Computed properties of MoSn2Te6 (R-3)

MoSn2Te6 was modelled from MoSn2S6 (R-3; itself made from SnS2 by substitution) by replacing S by Te.

Method
Structure relaxed by rev-vdW-DF2 in the program VASP. Also run on that structure: r2SCAN (GPAW).

Computing times, on virtual CPUs of a shared server
Method | k-points | One run
rev-vdW-DF2 (VASP) | 6×6×6 | not given
r2SCAN (GPAW) | 6×6×6 | 6.2 min on 8 CPUs
One run is the wall time to compute the 9-atom cell from scratch, at fixed geometry with those k-points, plus any analysis of its bands, orbitals and charges, which differs between methods.

The density of states is a broadened average over interpolated bands, and can be 20% or more from the value at the Fermi level itself.

Structure
The crystal is trigonal (R-3). Its primitive cell in extended XYZ format, in Å:
9
Lattice="-5.7156 -2.1251 3.6808 -5.7156 4.2502 0 -5.7156 -2.1251 -3.6808" pbc="T T T"
Te -7.313 -2.107 1.467
Te -9.834 2.107 -1.467
Te -7.313 2.324 1.091
Te -9.834 0.217 2.558
Te -7.313 -0.217 -2.558
Te -9.834 -2.324 -1.091
Mo 0 0 0
Sn -11.437 0 0
Sn -5.71 0 0

Properties
Formation energy (eV/atom): rev-vdW-DF2 gives −0.115
Volume per atom (Å³): rev-vdW-DF2 gives 29.81
Density of states at E_F (states/eV per atom): rev-vdW-DF2 gives 0.63, r2SCAN gives 0.57

It has no band gap in rev-vdW-DF2, and the states at the Fermi level are mainly Te p and Mo d.